Crystal record: SrGeS2O8 (R-3m)

SrGeS2O8 was derived from BaGeS2O8 (R-3m) by replacing Ba by Sr.

Structure relaxed by HSE06 in the program VASP. Also run on that structure: the hybrid r2SCAN0 (VASP). Relaxed separately: r2SCAN (VASP) and the machine-learned potential MACE-MPA-0.

Computing times, on virtual CPUs of a shared Intel Xeon server
Method | k-points | One run
HSE06 (VASP) | 3×3×3 | 5.1 min on 8 CPUs
r2SCAN (VASP) | 6×6×6 | 4.5 min on 1 CPU
mBJ (VASP) | 6×6×6 | 4.5 min on 1 CPU
r2SCAN0 (VASP) | 3×3×3 | 2.8 min on 8 CPUs
HSE06+BSE (VASP) | 5×5×5 | 9.2 min on 16 CPUs
MACE-MPA-0 | n/a | under 1 s on 1 CPU
One run is the wall time to compute the 12-atom cell from scratch, at fixed geometry with those k-points, plus any analysis of its bands, orbitals and charges, which differs between methods. Semilocal runs correct the energies, forces and stresses of HSE06 (VASP) for a coarse k-mesh, and a single run's time leaves them out. The time of a method with +BSE in its name includes its semilocal bands and screening, but not the run whose gap it borrows.

A machine-learned potential finds that this structure, once disturbed, distorts and gains at least 36 meV per atom. The r2SCAN0 k-mesh misses a band edge, which was reached by a step of 0.18 eV along the r2SCAN bands. The formation energy's elemental references include the S8 molecule. r2SCAN0 is a global hybrid on r2SCAN. r2SCAN0 typically makes a semiconductor's gap 0.7 eV too wide. The HSE06 k-mesh is coarse, which can put its gap about 0.05 eV off.

data_SrGeS2O8
_symmetry_space_group_name_H-M 'R-3m'
_symmetry_Int_Tables_number 166
_cell_length_a 5.383
_cell_length_b 5.383
_cell_length_c 17.99
_cell_angle_alpha 90
_cell_angle_beta 90
_cell_angle_gamma 120
loop_
_atom_site_label
_atom_site_fract_x
_atom_site_fract_y
_atom_site_fract_z
O1 0 0 0.1468
O2 0.5185 0.037 0.0771
S1 0 0 0.2273
Ge1 0 0 0.5
Sr1 0 0 0

Ge has 6 O at 2.36 Å; S has 4 O at 1.45 to 1.48 Å.

Property | Method and value
Band gap (eV) | HSE06 gives 5.17, r2SCAN gives 4.25, r2SCAN0 gives 6.16
Formation energy (eV/atom) | HSE06 gives −1.788, r2SCAN gives −1.845, MACE-MPA-0 gives −1.848
Volume per atom (Å³) | HSE06 gives 12.54, r2SCAN gives 12.30, MACE-MPA-0 gives 13.14
Harmonic-mean hole mass (m_e) | r2SCAN gives 1.61

In HSE06 the gap is indirect; the valence edge is mainly O p and Ge s. Excitons were added by the Bethe-Salpeter equation (HSE06+BSE, in VASP), on PBEsol bands moved rigidly to the gap of HSE06. In tests, such excitons' binding energies lay up to 35% above those of published calculations. The ions are held still. In a polar crystal their screening weakens the real binding, at times severalfold if it is well under 1 eV. The equation's k-mesh and limited bands can put its refractive index 5% off, or 10% near the absorption edge. HSE06's gap is often 1 to 3 eV too narrow in a wide-gap crystal, and about 1 eV in a thin film, which puts the excitons too low by as much, and an index up to 15% too high. In HSE06+BSE, the lowest direct exciton's binding energy is 0.84 eV, the lowest bright exciton's energy is 4.56 eV and the mean refractive index at 589 nm is 1.95. The binding energy counts from the smallest direct gap, and that exciton is bright.

At 0 K, MACE-MPA-0 finds it unstable against strain.